Relaxed structures: HfSiO4

Films of HfSiO4 with (110) faces were cut to different thicknesses. Each has the bulk's composition, and bare surfaces. The in-plane lattice was held at the bulk's, and all atoms relaxed.

The (110) surface of HfSiO4 (I41/amd), 4.6 Å film, relaxed in LDA (Quantum ESPRESSO):
12
Lattice="5.4786 -0.0034 0 -2.2781 4.9825 0 0 0 17.0215" pbc="T T F"
O 1.235 0.752 6.419
O 1.965 4.228 6.419
Si 0 0 7.169
Hf 1.6 2.49 7.464
O -0.261 1.375 8.113
O 3.461 3.604 8.113
O 2.478 1.374 8.909
O 0.722 3.605 8.909
Hf -1.139 2.491 9.558
Si 2.739 -0.002 9.852
O 3.975 0.75 10.602
O -0.774 4.229 10.602

The (110) surface of HfSiO4 (I41/amd), 6.9 Å film, relaxed in LDA (Quantum ESPRESSO):
18
Lattice="5.4786 -0.0034 0 -2.2781 4.9825 0 0 0 19.3308" pbc="T T F"
O 1.223 0.763 6.428
O 1.977 4.216 6.428
Si 0 0 7.204
Hf 1.6 2.49 7.453
O -0.26 1.349 8.162
O 3.46 3.63 8.162
O 2.591 1.375 8.829
O 0.61 3.604 8.829
Si 2.739 -0.002 9.665
Hf -1.139 2.491 9.665
O 4.053 0.435 10.502
O -0.853 4.544 10.502
O 0.265 2.166 11.169
O 2.935 2.814 11.169
Hf 0 0 11.878
Si 1.6 2.49 12.127
O 1.414 1.06 12.903
O 1.787 3.919 12.903

The (110) surface of HfSiO4 (I41/amd), 9.2 Å film, relaxed in LDA (Quantum ESPRESSO):
24
Lattice="5.4786 -0.0034 0 -2.2781 4.9825 0 0 0 21.6401" pbc="T T F"
O 1.226 0.764 6.429
O 1.974 4.215 6.429
Si 0 0 7.199
Hf 1.6 2.49 7.456
O -0.266 1.35 8.153
O 3.466 3.629 8.153
O 2.59 1.378 8.839
O 0.611 3.601 8.839
Si 2.739 -0.002 9.686
Hf -1.139 2.491 9.653
O 4.032 0.445 10.538
O -0.831 4.534 10.538
O 0.308 2.043 11.102
O 2.893 2.936 11.102
Hf 0 0 11.987
Si 1.6 2.49 11.954
O 1.75 1.11 12.801
O 1.451 3.869 12.801
O 4.605 1.137 13.487
O -1.405 3.842 13.487
Hf 2.739 -0.002 14.184
Si -1.139 2.491 14.441
O 3.113 1.724 15.211
O 0.087 3.255 15.211
